Crystal record: Hf3Co4Ge4 (Immm)

This crystal was built from Zr3Co4Ge4 (Immm) by replacing Zr by Hf.

Method
Structure relaxed by r2SCAN in the program VASP. Relaxed separately: PBEsol (GPAW) and the machine-learned potential PET-OMat-S.

Computing times, on virtual CPUs of a shared Intel Xeon server
Method | k-points | One run
r2SCAN (VASP) | 8×8×8 | not given
PBEsol (GPAW) | 8×8×8 | 5.3 min on 8 CPUs
PET-OMat-S | n/a | under 1 s on 1 CPU
One run is the wall time to compute the 11-atom cell from scratch, at fixed geometry with those k-points, plus any analysis of its bands, orbitals and charges, which differs between methods.

The properties listed below are for a state with no moment on Co. The density of states is a broadened average over interpolated bands, and can be 20% or more from the value at the Fermi level itself.

Properties
Formation energy (eV/atom): r2SCAN gives −0.549, PBEsol gives −0.659, PET-OMat-S gives −0.599
Volume per atom (Å³): r2SCAN gives 14.43, PBEsol gives 14.37, PET-OMat-S gives 14.80
Bulk modulus (GPa): PET-OMat-S gives 168
Density of states within 0.4 eV of E_F (states/eV per atom): r2SCAN gives 0.62, PBEsol gives 0.69

It has no band gap in r2SCAN, and the states at the Fermi level are mainly Co d.

Stability
At 0 K, PET-OMat-S finds no imaginary vibration in a supercell of 44 atoms.

Structure
Orthorhombic, Immm (No. 71), with a = 3.786 Å, b = 6.566 Å, c = 12.771 Å
Co 8l (0, 0.298, 0.3229)
Ge 4h (0, 0.200, 1/2), 4i (0, 0, 0.2145)
Hf 2a (0, 0, 0), 4j (0, 1/2, 0.1299)